Relaxed structures: Mo2Se3Te

In a sheet of Mo2Se3Te, every Mo atom was replaced by Zr or W. Each began in the structure of Mo2Se3Te, and the atoms and the in-plane lattice relaxed within its symmetry.

A sheet of Zr2Se3Te, relaxed in PBE (VASP):
6
Lattice="3.7546 0 0 0 6.509 0 0 0 16.662" pbc="T T F"
Se 0 4.343 6.541
Se 1.877 1.031 6.581
Zr 0 2.188 8.109
Zr 1.877 5.389 8.278
Se 0 4.33 9.908
Te 1.877 1.122 10.145

A sheet of Zr2Se3Te, held on the lattice of Mo2Se3Te, relaxed in PBE (VASP):
6
Lattice="3.3783 0 0 0 5.8392 0 0 0 16.5542" pbc="T T F"
Se 1.689 0.945 6.36
Se 0 3.877 6.35
Zr 0 1.95 8.082
Zr 1.689 4.846 8.152
Se 0 3.906 9.971
Te 1.689 0.985 10.339
